Computed properties of Ti3MoAl8 (Cm)

Ti3MoAl8 was derived from TiAl2 (Cmmm) by replacing 25% of the Ti by Nb in an ordered pattern, then replacing Nb by Mo.

The geometry is from r2SCAN (VASP, 450 eV cutoff) under symmetry constraints. Values from PBEsol (GPAW) and the machine-learned potential PET-OMat-S follow a separate relaxation.

Computing times, on virtual CPUs of a shared Intel Xeon server
Method | k-points | One run
r2SCAN (VASP) | 6×6×5 | not given
r2SCAN (GPAW) | 6×6×5 | 4 min on 8 CPUs
PBEsol (GPAW) | 6×6×5 | 3.1 min on 4 CPUs
rMS-RPBEl (VASP) | 6×6×5 | not given
PET-OMat-S | n/a | under 1 s on 1 CPU
One run is the wall time to compute the 12-atom cell from scratch, at fixed geometry with those k-points, plus any analysis of its bands, orbitals and charges, which differs between methods.

The density of states is a broadened average over interpolated bands, and can be 20% or more from the value at the Fermi level itself.

The crystal is monoclinic (Cm). Its primitive cell in extended XYZ format, in Å:
12
Lattice="-3.9396 3.8978 0.0005 -3.9396 -3.8978 -0.0005 0 1.9491 6.0379" pbc="T T T"
Al -3.94 3.895 0.008
Al -3.94 0.003 0.01
Al -5.904 -1.949 0.006
Al -1.976 -1.949 0.006
Al -1.959 1.949 3.948
Al -5.92 1.949 3.948
Al -5.909 -0.001 2.094
Al -1.97 -0.001 2.094
Mo -3.94 -1.95 1.822
Ti -3.94 1.95 1.892
Ti -3.94 0.011 4.163
Ti -3.94 3.887 4.161

Method | Formation energy (eV/atom) | Volume per atom (Å³) | Bulk modulus (GPa) | Density of states within 0.4 eV of E_F (states/eV per atom)
r2SCAN | −0.416 | 15.45 | n/a | 0.46
PBEsol | −0.373 | 15.38 | n/a | 0.51
PET-OMat-S | −0.371 | 15.70 | 111 | n/a

It has no band gap in r2SCAN, and the states at the Fermi level are mainly Ti d and Mo d.

At 0 K, PET-OMat-S finds no imaginary vibration at the zone centre.